C14H14Br2N2OZn (P-1)

C14H14Br2N2OZn was modelled from C14H14Cl2N2OZn (P-1) by replacing Cl by Br.

VASP relaxed the cell in HSE06+D3, with PBE PAW potentials (H, C, N, O, Zn, Br), a 520 eV cutoff, Gaussian smearing of 0.02 eV, 25% exact exchange screened at 0.2 1/Å, and energies, forces and stresses corrected to twice the k-points along each axis by r2SCAN's change. That geometry also served for G0W0@PBEsol (VASP).

Computing times, on virtual CPUs of a shared AMD EPYC server
Method | k-points | One run
HSE06+D3 (VASP) | 2×2×2 | not given
r2SCAN+D3(BJ) (our DFT code) | 3×3×2 | 1.9 min on 2 CPUs
rMS-RPBEl (VASP) | 3×3×2 | not given
r2SCAN+D3(BJ)-ATM (our DFT code) | 3×3×2 | 65 s on 2 CPUs
DD-RSH-CAM (VASP) | 2×2×1 | not given
G0W0@PBEsol (VASP) | 1×1×1 | not given
evGW0@r2SCAN (VASP) | 1×1×1 | not given
One run is the wall time to compute the 68-atom cell from scratch, at fixed geometry with those k-points, plus any analysis of its bands, orbitals and charges, which differs between methods. One run of DD-RSH-CAM (VASP) leaves out the run for its permittivity. Semilocal runs correct the energies, forces and stresses of HSE06+D3 (VASP) for a coarse k-mesh, and a single run's time leaves them out.

The G0W0@PBEsol gap is rough, as its basis and k-mesh aren't fully converged. HSE06+D3 (VASP): In tests on layered crystals, this functional mostly had a layer's own lattice within 1%, but put the layers 2 to 3% too far apart. The HSE06+D3 k-mesh is coarse, which can put its gap about 0.05 eV off.

The crystal is triclinic (P-1). Its primitive cell in extended XYZ format, in Å:
68
Lattice="8.0498 -0.204 -0.0019 -0.6393 9.2375 0.1285 -0.6063 -0.7951 10.5159" pbc="T T T"
H 6.162 0.469 10.4
H 0.642 7.77 0.243
H 6.502 -0.183 1.938
H 0.303 8.422 8.705
H 5.584 0.808 3.988
H 1.221 7.43 6.654
H 5.894 2.653 9.35
H 0.91 5.585 1.292
H 4.142 3.396 6.03
H 2.662 4.842 4.613
H 5.545 2.326 5.798
H 1.26 5.913 4.845
H 3.937 1.87 5.157
H 2.867 6.368 5.485
H 6.144 3.895 7.855
H 0.66 4.343 2.787
H 6.035 5.505 6.029
H 0.769 2.733 4.614
H 4.155 8.35 8.606
H 2.649 -0.112 2.037
H 4.237 6.736 10.454
H 2.567 1.502 0.188
H 4.998 7.533 5.084
H 1.806 0.705 5.558
H 6.571 -0.573 5.937
H 0.233 8.812 4.705
H 4.819 -0.543 6.03
H 1.986 8.781 4.612
C 6.022 2.986 0.901
C 0.782 5.252 9.741
C 6.376 1.655 0.813
C 0.428 6.583 9.829
C 6.22 0.863 1.946
C 0.584 7.375 8.696
C 5.712 1.412 3.104
C 1.092 6.826 7.539
C 5.379 2.773 3.11
C 1.425 5.465 7.532
C 5.521 3.085 10.273
C 1.283 5.154 0.369
C 4.619 2.697 5.353
C 2.185 5.542 5.289
C 5.197 5.203 9.299
C 1.607 3.035 1.344
C 5.703 4.867 8.039
C 1.102 3.372 2.603
C 5.647 5.78 7.004
C 1.157 2.458 3.638
C 5.093 7.05 7.182
C 1.711 1.189 3.46
C 4.603 7.377 8.444
C 2.201 0.861 2.199
C 4.654 6.472 9.489
C 2.15 1.766 1.154
C 5.04 8.031 6.054
C 1.764 0.207 4.588
N 5.54 3.531 2.033
N 1.264 4.708 8.609
N 5.18 4.317 10.391
N 1.624 3.921 0.251
O 4.887 3.428 4.155
O 1.917 4.81 6.487
Br 3.381 6.75 2.334
Br 3.423 1.489 8.309
Br 7.22 6.608 2.915
Br -0.416 1.631 7.727
Zn 5.349 5.567 1.879
Zn 1.455 2.672 8.763

Property | HSE06+D3 | G0W0@PBEsol
Band gap (eV) | 2.89 | 3.82
Volume per atom (Å³) | 11.49 | n/a

In HSE06+D3 the gap is nearly direct; the valence edge is mainly C p; the conduction edge is mainly C p and N p. The self-consistent evGW0@r2SCAN in the program VASP gives a band gap of 4.29 eV. rVV10 in our DFT code disagrees on the band gap, giving 1.90 eV.